Trigonal PtAu2Cu9 from first principles

The starting structure is that of AuCu3 (Pm-3m), with 1/3 of the Au replaced by Pt in one ordered arrangement.

Method
PBEsol: plane-wave DFT (Quantum ESPRESSO), gave the structure
PET-MAD-S 1.6: machine-learned potential, relaxed for itself

Computing times, on virtual CPUs of a shared server
Method | k-points | One run
PBEsol (Quantum ESPRESSO) | 7×7×5 | 2.4 min on 8 CPUs
PET-MAD-S 1.6 | n/a | under 1 s on 1 CPU
One run is the wall time to compute the 12-atom cell from scratch, at fixed geometry with those k-points, plus any analysis of its bands, orbitals and charges, which differs between methods.

The density of states is a broadened average over interpolated bands, and can be 20% or more from the value at the Fermi level itself.

Structure
{"space_group": "P-3m1 (No. 164)", "abc_angstrom": [5.222, 5.222, 6.387], "angles": [90, 90, 120], "sites": [["Cu", "3e", 0, 0.5, 0], ["Cu", "6i", 0.1654, 0.3309, 0.3299], ["Pt", "1a", 0, 0, 0], ["Au", "2d", 0.6667, 0.3333, 0.3369]]}

Stability
At 0 K, PET-MAD-S 1.6 finds no imaginary vibration in a supercell of 48 atoms.

Properties
Property | PBEsol | PET-MAD-S 1.6
Formation energy (eV/atom) | −0.086 | −0.077
Volume per atom (Å³) | 12.57 | 12.88
Bulk modulus (GPa) | n/a | 138
Density of states within 0.4 eV of E_F (states/eV per atom) | 0.27 | n/a

It has no band gap in PBEsol. The force field EAM disagrees on the bulk modulus, giving 100 GPa.